Relaxed structures: ZrTiO4

Films of ZrTiO4 with (100) faces were cut to different thicknesses. Each has the bulk's composition, and bare surfaces. Indices refer to the conventional cell of the ordered crystal (C2/m). The in-plane lattice was held at the bulk's, and all atoms relaxed.

ZrTiO4 (C2/m), relaxed in PBEsol (Quantum ESPRESSO):
{"group": "C2/m", "cell": {"a": 12.642, "b": 3.853, "c": 6.783, "beta": 106.42}, "sites": [["O", "4i", 0.0553, 0, 0.3688], ["O", "4i", 0.1307, 0.5, 0.6934], ["O", "4i", 0.1346, 0, 0.9795], ["O", "4i", 0.2447, 0.5, 0.3554], ["Ti", "4i", 0.0963, 0, 0.7001], ["Zr", "4i", 0.1966, 0, 0.2764]]}

The (100) surface of ZrTiO4 (C2/m), 12.1 Å film, relaxed in PBEsol (Quantum ESPRESSO):
24
Lattice="3.8534 0 0 0 6.7835 0 0 0 23.795" pbc="T T F"
O 0 2.945 6.618
O 0 6.441 7.096
Ti 0 4.56 7.409
O 1.927 4.612 7.78
Zr 0 1.396 7.959
O 1.927 1.706 8.683
O 0 3.715 9.171
Zr 1.927 3.957 9.791
O 0 0.828 10.068
Ti 1.927 0.75 10.564
O 1.927 5.71 10.551
O 1.927 2.619 11.29
O 1.927 0.59 12.505
Ti 1.927 2.459 13.231
O 1.927 4.282 13.244
O 0 2.381 13.727
Zr 1.927 6.035 14.004
O 0 6.278 14.624
O 1.927 1.503 15.111
Zr 0 1.813 15.835
O 1.927 5.38 16.014
Ti 0 5.432 16.386
O 0 3.552 16.699
O 0 0.264 17.177

The (100) surface of ZrTiO4 (C2/m), 18.2 Å film, relaxed in PBEsol (Quantum ESPRESSO):
36
Lattice="3.8534 0 0 0 6.7835 0 0 0 29.8634" pbc="T T F"
O 0 2.865 6.606
O 0 6.406 7.13
Ti 0 4.506 7.348
O 1.927 4.56 7.697
Zr 0 1.358 7.998
O 1.927 1.695 8.714
O 0 3.704 9.117
Zr 1.927 3.949 9.713
O 0 0.856 10.143
O 1.927 5.71 10.468
Ti 1.927 0.729 10.646
O 1.927 2.706 11.288
O 1.927 0.587 12.542
Ti 1.927 2.605 13.149
O 1.927 4.394 13.501
O 0 2.464 13.554
Zr 1.927 6.197 14.208
O 0 6.534 14.829
O 1.927 1.671 15.034
Zr 0 2.008 15.656
O 1.927 5.742 16.309
O 0 3.811 16.362
Ti 0 5.6 16.715
O 0 0.835 17.322
O 0 5.499 18.575
Ti 0 0.693 19.217
O 0 2.495 19.395
O 1.927 0.566 19.72
Zr 0 4.256 20.151
O 1.927 4.501 20.746
O 0 6.511 21.15
Zr 1.927 0.064 21.865
O 0 3.645 22.166
Ti 1.927 3.699 22.515
O 1.927 1.799 22.734
O 1.927 5.34 23.257
